Crystal record: Zn2Ge2N3Cl3 (R3)

Zn2Ge2N3Cl3 was modelled from Cd2Ge2N3Cl3 (R3; itself made from Al2O3 by substitution) by replacing Cd by Zn.

Method
The geometry is from r2SCAN (VASP, 520 eV cutoff) under symmetry constraints. Single-point runs followed with the hybrid HSE06@PBE (GPAW). Values from PBEsol (VASP) follow a separate relaxation.

Computing times, on virtual CPUs of a shared Intel Xeon server
Method | k-points | One run
r2SCAN (VASP) | 5×5×5 | not given
r2SCAN (GPAW) | 5×5×5 | 24 min on 8 CPUs
PBEsol (VASP) | 5×5×5 | not given
HSE06@PBE (GPAW) | 3×3×3 | 5 min on 2 CPUs
One run is the wall time to compute the 10-atom cell from scratch, at fixed geometry with those k-points, plus any analysis of its bands, orbitals and charges, which differs between methods.

Properties
Property | Method and value
Band gap (eV) | r2SCAN gives 1.65, HSE06@PBE gives 2.48, PBEsol gives 1.29
Formation energy (eV/atom) | r2SCAN gives −0.381, PBEsol gives −0.338
Volume per atom (Å³) | r2SCAN gives 14.68, PBEsol gives 14.48
Harmonic-mean electron mass (m_e) | r2SCAN gives 0.245, PBEsol gives 0.217
Harmonic-mean hole mass (m_e) | r2SCAN gives 1.37

In r2SCAN the gap is nearly direct; the valence edge is mainly N p and Cl p.

Stability
At 0 K, the machine-learned potential PET-OMAD-S finds no imaginary vibration in a supercell of 80 atoms.

Structure
The crystal is trigonal (R3). Its primitive cell in POSCAR format:
Zn2Ge2N3Cl3
1.0
2.7267 1.5743 5.6993
-2.7267 1.5743 5.6993
0 -3.1485 5.6993
N Cl Ge Zn
3 3 2 2
Direct
0.2321 0.9663 0.5662
0.5662 0.2321 0.9663
0.9663 0.5662 0.2321
0.428 0.7325 0.0757
0.0757 0.428 0.7325
0.7325 0.0757 0.428
0.3169 0.3169 0.3169
0.9296 0.9296 0.9296
0.1635 0.1635 0.1635
0.5893 0.5893 0.5893